Computed properties of BaSiF6 (Fm-3m)

BaSiF6 was derived from BaSnF6 (Fm-3m) by replacing Sn by Si.

HSE06: hybrid DFT (VASP), gave the structure
r2SCAN: meta-GGA DFT (VASP), relaxed for itself
PET-MAD-S 1.6+D3(BJ): machine-learned potential, relaxed for itself
GLLB-SC: DFT with a model potential (GPAW), at the HSE06 geometry

Computing times, on virtual CPUs of a shared AMD EPYC server
Method | k-points | One run
HSE06 (VASP) | 3×3×3 | not given
r2SCAN (VASP) | 5×5×5 | not given
GLLB-SC (GPAW) | 5×5×5 | 80 s on 2 CPUs
TASK (VASP) | 5×5×5 | not given
HSE12 (VASP) | 3×3×3 | not given
HSE06+BSE (VASP) | 4×4×4 | not given
PET-MAD-S 1.6+D3(BJ) | n/a | under 1 s on 1 CPU
One run is the wall time to compute the 8-atom cell from scratch, at fixed geometry with those k-points, plus any analysis of its bands, orbitals and charges, which differs between methods. Semilocal runs correct the energies, forces and stresses of HSE06 (VASP) for a coarse k-mesh, and a single run's time leaves them out. The time of a method with +BSE in its name includes its semilocal bands and screening, but not the run whose gap it borrows.

The HSE06 k-mesh is coarse, which can put its gap about 0.05 eV off.

Property | Method and value
Band gap (eV) | HSE06 gives 9.08, r2SCAN gives 7.79, GLLB-SC gives 13.86
Formation energy (eV/atom) | HSE06 gives −3.676, r2SCAN gives −3.761, PET-MAD-S 1.6+D3(BJ) gives −3.780
Volume per atom (Å³) | HSE06 gives 19.60, r2SCAN gives 19.57, PET-MAD-S 1.6+D3(BJ) gives 19.61
Bulk modulus (GPa) | PET-MAD-S 1.6+D3(BJ) gives 54
Harmonic-mean electron mass (m_e) | r2SCAN gives 0.630, GLLB-SC gives 0.652
Shear modulus (GPa) | PET-MAD-S 1.6+D3(BJ) gives 12
Highest TO phonon at Γ (cm⁻¹) | PET-MAD-S 1.6+D3(BJ) gives 709

In HSE06 the gap is direct; the valence edge is mainly F p; the conduction edge is mainly F s and Si s. Excitons were added by the Bethe-Salpeter equation (HSE06+BSE, in VASP), on PBEsol bands moved rigidly to the gap of HSE06. In tests, such excitons' binding energies lay up to 35% above those of published calculations. The ions are held still. In a polar crystal their screening weakens the real binding, at times severalfold if it is well under 1 eV. The equation's k-mesh and limited bands can put its refractive index 5% off, or 10% near the absorption edge. HSE06's gap is often 1 to 3 eV too narrow in a wide-gap crystal, and about 1 eV in a thin film, which puts the excitons too low by as much, and an index up to 15% too high. In HSE06+BSE, the lowest direct exciton's binding energy is 2.04 eV and the mean refractive index at 589 nm is 1.39. The binding energy counts from the smallest direct gap, and that exciton is dark or weak.

A sample of this composition has been made, with a cell that fits R-3m (Swanson et al., 1966).

At 0 K, PBEsol in the program GPAW finds it unstable, with imaginary vibration at the zone centre (down to 28i cm⁻¹).

The crystal is cubic, Fm-3m (No. 225), with a = 8.559 Å. Its sites are F 24e (0, 0, 0.302); Si 4b (0, 0, 1/2); Ba 4a (0, 0, 0). Ba has 6 F at 2.59 Å; Si has 6 F at 1.69 Å.